Relaxed structures: MgCd5S6

One point defect at a time was put into MgCd5S6: S vacancy (site 3 of 4); Cd interstitial; F interstitial. The perfect cell has 24 atoms. Its lattice was held, and the atoms relaxed.

MgCd5S6 (R3), relaxed in r2SCAN:
{"group": "R3", "cell": {"a": 7.168, "c": 20.164}, "sites": [["Cd", "3a", 0, 0, 0.0009], ["Cd", "3a", 0, 0, 0.3312], ["Cd", "9b", 0.0034, 0.669, 0.5004], ["Mg", "3a", 0, 0, 0.6667], ["S", "3a", 0, 0, 0.1272], ["S", "3a", 0, 0, 0.4577], ["S", "3a", 0, 0, 0.7888], ["S", "9b", 0.0018, 0.677, 0.6268]]}

MgCd5S6 (R3), relaxed in PBEsol:
{"group": "R3", "cell": {"a": 7.108, "c": 20.017}, "sites": [["Cd", "3a", 0, 0, 0.0007], ["Cd", "3a", 0, 0, 0.3318], ["Cd", "9b", 0.0028, 0.6683, 0.5004], ["Mg", "3a", 0, 0, 0.6666], ["S", "3a", 0, 0, 0.1268], ["S", "3a", 0, 0, 0.458], ["S", "3a", 0, 0, 0.7894], ["S", "9b", 0.0014, 0.6746, 0.6265]]}

MgCd5S6 (R3), relaxed in r2SCAN+D3(BJ):
{"group": "R3", "cell": {"a": 7.13, "c": 20.065}, "sites": [["Cd", "3a", 0, 0, 0.0011], ["Cd", "3a", 0, 0, 0.331], ["Cd", "9b", 0.0036, 0.6693, 0.5004], ["Mg", "3a", 0, 0, 0.6667], ["S", "3a", 0, 0, 0.1274], ["S", "3a", 0, 0, 0.4574], ["S", "3a", 0, 0, 0.7887], ["S", "9b", 0.0021, 0.6774, 0.6268]]}

A neutral S vacancy (site 3 of 4) in MgCd5S6 (R3), 24-atom cell, relaxed in r2SCAN:
23
Lattice="-7.1678 0 0 -3.5839 -6.2075 0 0 4.1384 13.4429" pbc="T T T"
Mg -7.168 -4.138 0.062
S -7.168 0 2.441
S -3.584 -2.069 2.493
S -7.168 -4.138 2.552
Cd -9.59 -4.162 3.431
Cd -5.977 -2.029 3.431
Cd -2.353 -0.017 3.431
S -9.642 -4.161 6.021
S -5.95 -1.984 6.021
S -2.327 -0.062 6.021
Cd -7.168 -4.138 6.709
Mg -3.584 -2.069 6.752
Cd -7.168 0 7.289
S -3.584 -2.069 9.231
S -3.584 2.069 9.287
Cd -6.117 -1.811 9.911
Cd -2.094 -0.005 9.911
Cd -6.125 1.815 9.911
S -6.038 -1.963 12.511
S -2.264 0.003 12.511
S -6.033 1.96 12.511
Cd -3.584 -2.069 13.285
Cd -3.584 2.069 13.321

A neutral S vacancy (site 3 of 4) in MgCd5S6 (R3), 24-atom cell, relaxed in PBEsol:
23
Lattice="-7.1082 0 0 -3.5541 -6.1558 0 0 4.1039 13.3447" pbc="T T T"
Mg -7.108 -4.104 0.071
S -7.108 0 2.414
S -3.554 -2.052 2.479
S -7.108 -4.104 2.558
Cd -9.514 -4.131 3.411
Cd -5.929 -2.006 3.411
Cd -2.327 -0.018 3.411
S -9.557 -4.146 5.977
S -5.92 -1.962 5.977
S -2.293 -0.048 5.977
Cd -7.108 -4.104 6.661
Mg -3.554 -2.052 6.701
Cd -7.108 0 7.249
S -3.554 -2.052 9.175
S -3.554 2.052 9.213
Cd -6.071 -1.791 9.831
Cd -2.069 -0.003 9.831
Cd -6.076 1.793 9.831
S -5.985 -1.956 12.409
S -2.255 0.006 12.409
S -5.976 1.95 12.409
Cd -3.554 -2.052 13.178
Cd -3.554 2.052 13.228

A neutral S vacancy (site 3 of 4) in MgCd5S6 (R3), 24-atom cell, relaxed in r2SCAN+D3(BJ):
23
Lattice="-7.1299 0 0 -3.565 -6.1747 0 0 4.1165 13.3769" pbc="T T T"
Mg -7.13 -4.116 0.071
S -7.13 0 2.417
S -7.13 -4.116 2.548
S -3.565 -2.058 2.476
Cd -9.544 -4.142 3.419
Cd -5.945 -2.013 3.419
Cd -2.336 -0.02 3.419
S -9.597 -4.145 5.998
S -5.921 -1.965 5.998
S -2.306 -0.064 5.998
Cd -7.13 -4.116 6.677
Mg -3.565 -2.058 6.725
Cd -7.13 0 7.278
S -3.565 -2.058 9.194
S -3.565 2.058 9.246
Cd -6.097 -1.781 9.852
Cd -2.059 -0.004 9.852
Cd -6.104 1.785 9.852
S -6.01 -1.948 12.442
S -2.247 0.004 12.442
S -6.003 1.944 12.442
Cd -3.565 -2.058 13.203
Cd -3.565 2.058 13.247

A neutral Cd interstitial in MgCd5S6 (R3), 24-atom cell, relaxed in r2SCAN:
25
Lattice="-7.1678 0 0 -3.5839 -6.2075 0 0 4.1384 13.4429" pbc="T T T"
Mg -7.264 -4.263 0.097
S -3.642 -2.499 2.441
S -7.317 -0.276 2.495
S -7.19 -4.423 2.592
Cd -9.586 -4.542 3.433
Cd -6.023 -2.284 3.411
Cd -2.559 -0.463 3.405
S -4.958 -0.867 5.276
S -10.174 -4.062 5.917
S -8.658 -1.007 5.861
Cd -1.937 1.555 5.882
Cd -7.724 -3.424 6.529
Mg -3.513 -1.89 6.823
Cd -6.519 -0.165 7.024
S -3.77 -2.041 9.238
S -3.799 2.143 9.176
S -7.259 0.016 9.365
Cd -2.573 0.066 10.018
Cd -6.147 -2.11 10.208
Cd -6.107 2.133 10.196
S -2.369 -0.129 12.561
S -6.102 -2.127 12.712
S -6.111 1.89 12.703
Cd -3.655 1.907 13.393
Cd -0.07 4.063 13.438

A neutral Cd interstitial in MgCd5S6 (R3), 24-atom cell, relaxed in PBEsol:
25
Lattice="-7.1082 0 0 -3.5541 -6.1558 0 0 4.1039 13.3447" pbc="T T T"
Mg -7.2 -4.227 0.097
S -3.616 -2.496 2.448
S -7.248 -0.296 2.474
S -7.127 -4.403 2.589
Cd -9.502 -4.529 3.42
Cd -5.98 -2.29 3.414
Cd -2.527 -0.472 3.378
S -4.936 -0.817 5.212
S -8.613 -0.982 5.813
Cd -1.933 1.566 5.77
S -10.094 -4.01 5.868
Cd -7.67 -3.364 6.482
Mg -3.53 -1.852 6.794
Cd -6.495 -0.145 6.966
S -3.748 2.123 9.074
S -3.726 -2.036 9.204
S -7.183 0.006 9.306
Cd -2.539 0.065 9.935
Cd -6.088 -2.107 10.14
Cd -6.025 2.103 10.116
S -2.36 -0.122 12.461
S -6.042 -2.127 12.623
S -6.041 1.885 12.603
Cd -3.62 1.887 13.321
Cd -0.06 4.028 13.337

A neutral Cd interstitial in MgCd5S6 (R3), 24-atom cell, relaxed in r2SCAN+D3(BJ):
25
Lattice="-7.1299 0 0 -3.565 -6.1747 0 0 4.1165 13.3769" pbc="T T T"
Cd -0.072 -0.076 0.003
Mg -7.232 -4.243 0.092
S -3.634 -2.519 2.441
S -7.288 -0.303 2.49
S -7.154 -4.42 2.568
Cd -9.529 -4.551 3.425
Cd -6.003 -2.299 3.426
Cd -2.561 -0.482 3.396
S -4.911 -0.83 5.237
S -8.589 -0.984 5.84
Cd -1.905 1.563 5.819
S -10.102 -4.024 5.894
Cd -7.66 -3.382 6.482
Mg -3.482 -1.859 6.789
Cd -6.451 -0.147 7.008
S -3.79 2.138 9.101
S -3.768 -2.024 9.187
S -7.23 0.023 9.327
Cd -2.574 0.075 9.959
Cd -6.082 2.137 10.143
Cd -6.131 -2.102 10.162
S -2.363 -0.132 12.49
S -6.082 1.878 12.637
S -6.076 -2.124 12.654
Cd -3.643 1.889 13.341

A neutral F interstitial in MgCd5S6 (R3), 24-atom cell, relaxed in r2SCAN:
25
Lattice="-7.1678 0 0 -3.5839 -6.2075 0 0 4.1384 13.4429" pbc="T T T"
S -7.168 -4.237 2.42
S -3.55 -2.12 2.467
S -7.079 -0.052 2.502
Cd -5.953 -2.188 3.303
Cd -2.322 -0.055 3.304
Cd -9.525 -4.157 3.416
S -5.999 -2.34 5.803
S -2.15 -0.1 5.803
S -9.664 -3.932 5.914
Cd -6.912 -0.053 6.67
Cd -3.662 1.828 6.714
Mg -3.736 -1.805 6.792
F -4.665 -0.194 7.327
S -3.492 -2.247 9.248
S -7.161 -0.122 9.237
S -3.497 2.002 9.285
Cd -5.873 -2.129 10.072
Cd -2.381 -0.131 10.054
Cd -5.897 1.898 10.071
S -5.936 -2.095 12.628
S -9.442 -0.093 12.605
S -5.956 1.907 12.628
Mg -7.129 -0.099 13.409
Cd -3.526 1.981 13.37
Cd -7.096 4.048 13.401

A neutral F interstitial in MgCd5S6 (R3), 24-atom cell, relaxed in PBEsol:
25
Lattice="-7.1082 0 0 -3.5541 -6.1558 0 0 4.1039 13.3447" pbc="T T T"
S -7.111 -4.2 2.412
S -3.522 -2.103 2.456
S -7.025 -0.05 2.475
Cd -5.908 -2.164 3.277
Cd -2.304 -0.053 3.28
Cd -9.449 -4.129 3.391
S -5.964 -2.299 5.755
S -2.141 -0.078 5.757
S -9.58 -3.912 5.869
Cd -6.871 -0.049 6.625
Mg -3.701 -1.798 6.738
Cd -3.629 1.828 6.654
F -4.624 -0.196 7.317
S -3.455 -2.238 9.189
S -7.097 -0.124 9.172
S -3.463 1.983 9.202
Cd -5.82 -2.12 9.995
Cd -2.359 -0.131 9.975
Cd -5.836 1.875 10.001
S -5.88 -2.094 12.526
S -9.378 -0.09 12.503
S -5.894 1.902 12.532
Mg -7.068 -0.101 13.307
Cd -3.493 1.963 13.285
Cd -7.036 4.014 13.3

A neutral F interstitial in MgCd5S6 (R3), 24-atom cell, relaxed in r2SCAN+D3(BJ):
25
Lattice="-7.1299 0 0 -3.565 -6.1747 0 0 4.1165 13.3769" pbc="T T T"
S -7.134 -4.213 2.407
S -3.531 -2.108 2.45
S -7.041 -0.048 2.491
Cd -5.92 -2.175 3.284
Cd -2.313 -0.053 3.286
Cd -9.475 -4.132 3.406
S -5.964 -2.326 5.773
S -2.143 -0.099 5.775
S -9.615 -3.904 5.892
Cd -6.878 -0.051 6.632
Cd -3.642 1.823 6.682
Mg -3.715 -1.796 6.76
F -4.641 -0.191 7.312
S -3.47 -2.246 9.199
S -7.13 -0.125 9.187
S -3.475 1.995 9.24
Cd -5.838 -2.114 10.023
Cd -2.374 -0.136 10
Cd -5.863 1.876 10.021
S -9.39 -0.094 12.539
S -5.903 -2.081 12.565
S -5.925 1.895 12.566
Mg -7.092 -0.099 13.344
Cd -3.505 1.969 13.298
Cd -7.056 4.026 13.336
